Relaxed structures: Sn4GeSi3

In Sn4GeSi3, every Ge atom was replaced by C or Pb. Each began in the structure of Sn4GeSi3, and the atoms and the lattice relaxed within its symmetry.

Sn4GeSi3 (R3m), relaxed in optB88-vdW (VASP):
{"group": "R3m", "cell": {"a": 4.286, "c": 43.0}, "sites": [["Ge", "3a", 0, 0, 0.9467], ["Si", "3a", 0, 0, 0.3662], ["Si", "3a", 0, 0, 0.6295], ["Si", "3a", 0, 0, 0.6847], ["Sn", "3a", 0, 0, 0.1229], ["Sn", "3a", 0, 0, 0.1886], ["Sn", "3a", 0, 0, 0.4275], ["Sn", "3a", 0, 0, 0.884]]}

Sn4GeSi3 (R3m), relaxed in BEEF-vdW (VASP):
{"group": "R3m", "cell": {"a": 4.303, "c": 43.238}, "sites": [["Ge", "3a", 0, 0, 0.0529], ["Si", "3a", 0, 0, 0.3155], ["Si", "3a", 0, 0, 0.3703], ["Si", "3a", 0, 0, 0.634], ["Sn", "3a", 0, 0, 0.1156], ["Sn", "3a", 0, 0, 0.573], ["Sn", "3a", 0, 0, 0.8114], ["Sn", "3a", 0, 0, 0.8774]]}

Sn4GeSi3 (R3m), relaxed in MS2 (VASP):
{"group": "R3m", "cell": {"a": 4.199, "c": 42.481}, "sites": [["Ge", "3a", 0, 0, 0.0535], ["Si", "3a", 0, 0, 0.3155], ["Si", "3a", 0, 0, 0.3708], ["Si", "3a", 0, 0, 0.6338], ["Sn", "3a", 0, 0, 0.1158], ["Sn", "3a", 0, 0, 0.5724], ["Sn", "3a", 0, 0, 0.8116], ["Sn", "3a", 0, 0, 0.8767]]}

Sn4PbSi3 (R3m), relaxed in PBEsol (our DFT code):
{"group": "R3m", "cell": {"a": 4.356, "c": 43.104}, "sites": [["Pb", "3a", 0, 0, 0.9462], ["Si", "3a", 0, 0, 0.3679], ["Si", "3a", 0, 0, 0.6335], ["Si", "3a", 0, 0, 0.6879], ["Sn", "3a", 0, 0, 0.1212], ["Sn", "3a", 0, 0, 0.1861], ["Sn", "3a", 0, 0, 0.4282], ["Sn", "3a", 0, 0, 0.8791]]}

Sn4PbSi3 (R3m), relaxed in optB88-vdW (VASP):
{"group": "R3m", "cell": {"a": 4.425, "c": 43.781}, "sites": [["Pb", "3a", 0, 0, 0.054], ["Si", "3a", 0, 0, 0.3122], ["Si", "3a", 0, 0, 0.3661], ["Si", "3a", 0, 0, 0.6319], ["Sn", "3a", 0, 0, 0.1211], ["Sn", "3a", 0, 0, 0.5717], ["Sn", "3a", 0, 0, 0.814], ["Sn", "3a", 0, 0, 0.8789]]}

Sn4PbSi3 (R3m), relaxed in BEEF-vdW (VASP):
{"group": "R3m", "cell": {"a": 4.447, "c": 44.096}, "sites": [["Pb", "3a", 0, 0, 0.0533], ["Si", "3a", 0, 0, 0.3124], ["Si", "3a", 0, 0, 0.3658], ["Si", "3a", 0, 0, 0.6321], ["Sn", "3a", 0, 0, 0.1209], ["Sn", "3a", 0, 0, 0.5722], ["Sn", "3a", 0, 0, 0.8141], ["Sn", "3a", 0, 0, 0.8791]]}

Sn4PbSi3 (R3m), relaxed in MS2 (VASP):
{"group": "R3m", "cell": {"a": 4.349, "c": 43.198}, "sites": [["Pb", "3a", 0, 0, 0.0548], ["Si", "3a", 0, 0, 0.3127], ["Si", "3a", 0, 0, 0.3668], ["Si", "3a", 0, 0, 0.6312], ["Sn", "3a", 0, 0, 0.1214], ["Sn", "3a", 0, 0, 0.5709], ["Sn", "3a", 0, 0, 0.8138], ["Sn", "3a", 0, 0, 0.8785]]}

Sn4PbSi3 (R3m), relaxed in HISS (our DFT code):
{"group": "R3m", "cell": {"a": 4.346, "c": 42.743}, "sites": [["Pb", "3a", 0, 0, 0.9454], ["Si", "3a", 0, 0, 0.3689], ["Si", "3a", 0, 0, 0.6326], ["Si", "3a", 0, 0, 0.6873], ["Sn", "3a", 0, 0, 0.1213], ["Sn", "3a", 0, 0, 0.1866], ["Sn", "3a", 0, 0, 0.4294], ["Sn", "3a", 0, 0, 0.8784]]}

Sn4PbSi3 (R3m), relaxed in HSE06 (our DFT code):
{"group": "R3m", "cell": {"a": 4.373, "c": 43.052}, "sites": [["Pb", "3a", 0, 0, 0.0544], ["Si", "3a", 0, 0, 0.3126], ["Si", "3a", 0, 0, 0.3672], ["Si", "3a", 0, 0, 0.6312], ["Sn", "3a", 0, 0, 0.1215], ["Sn", "3a", 0, 0, 0.5708], ["Sn", "3a", 0, 0, 0.8135], ["Sn", "3a", 0, 0, 0.8788]]}

Sn4PbSi3 (R3m), relaxed in LDA (CP2K):
{"group": "R3m", "cell": {"a": 4.289, "c": 42.18}, "sites": [["Pb", "3a", 0, 0, 0.0547], ["Si", "3a", 0, 0, 0.3124], ["Si", "3a", 0, 0, 0.3676], ["Si", "3a", 0, 0, 0.6313], ["Sn", "3a", 0, 0, 0.1215], ["Sn", "3a", 0, 0, 0.5706], ["Sn", "3a", 0, 0, 0.8134], ["Sn", "3a", 0, 0, 0.8786]]}

Sn4PbSi3 (R3m), held on the lattice of Sn4GeSi3, relaxed in r2SCAN (our DFT code):
{"group": "R3m", "cell": {"a": 4.247, "c": 42.323}, "sites": [["Pb", "3a", 0, 0, 0.0541], ["Si", "3a", 0, 0, 0.3121], ["Si", "3a", 0, 0, 0.3667], ["Si", "3a", 0, 0, 0.6321], ["Sn", "3a", 0, 0, 0.1206], ["Sn", "3a", 0, 0, 0.5719], ["Sn", "3a", 0, 0, 0.814], ["Sn", "3a", 0, 0, 0.8785]]}

Sn4PbSi3 (R3m), held on the lattice of Sn4GeSi3, relaxed in PBEsol (our DFT code):
{"group": "R3m", "cell": {"a": 4.217, "c": 42.304}, "sites": [["Pb", "3a", 0, 0, 0.9463], ["Si", "3a", 0, 0, 0.3671], ["Si", "3a", 0, 0, 0.6338], ["Si", "3a", 0, 0, 0.6883], ["Sn", "3a", 0, 0, 0.1214], ["Sn", "3a", 0, 0, 0.1857], ["Sn", "3a", 0, 0, 0.4273], ["Sn", "3a", 0, 0, 0.8799]]}

Sn4PbSi3 (R3m), held on the lattice of Sn4GeSi3, relaxed in BEEF-vdW (VASP):
{"group": "R3m", "cell": {"a": 4.302, "c": 43.246}, "sites": [["Pb", "3a", 0, 0, 0.0535], ["Si", "3a", 0, 0, 0.312], ["Si", "3a", 0, 0, 0.3657], ["Si", "3a", 0, 0, 0.6326], ["Sn", "3a", 0, 0, 0.1202], ["Sn", "3a", 0, 0, 0.5728], ["Sn", "3a", 0, 0, 0.8143], ["Sn", "3a", 0, 0, 0.8788]]}

Sn4PbSi3 (R3m), held on the lattice of Sn4GeSi3, relaxed in MS2 (VASP):
{"group": "R3m", "cell": {"a": 4.199, "c": 42.481}, "sites": [["Pb", "3a", 0, 0, 0.0547], ["Si", "3a", 0, 0, 0.3122], ["Si", "3a", 0, 0, 0.3663], ["Si", "3a", 0, 0, 0.6321], ["Sn", "3a", 0, 0, 0.1203], ["Sn", "3a", 0, 0, 0.572], ["Sn", "3a", 0, 0, 0.8143], ["Sn", "3a", 0, 0, 0.8781]]}

Sn4PbSi3 (R3m), held on the lattice of Sn4GeSi3, relaxed in HSE06 (our DFT code):
{"group": "R3m", "cell": {"a": 4.252, "c": 42.187}, "sites": [["Pb", "3a", 0, 0, 0.0542], ["Si", "3a", 0, 0, 0.3123], ["Si", "3a", 0, 0, 0.3671], ["Si", "3a", 0, 0, 0.6318], ["Sn", "3a", 0, 0, 0.1208], ["Sn", "3a", 0, 0, 0.5715], ["Sn", "3a", 0, 0, 0.8137], ["Sn", "3a", 0, 0, 0.8785]]}
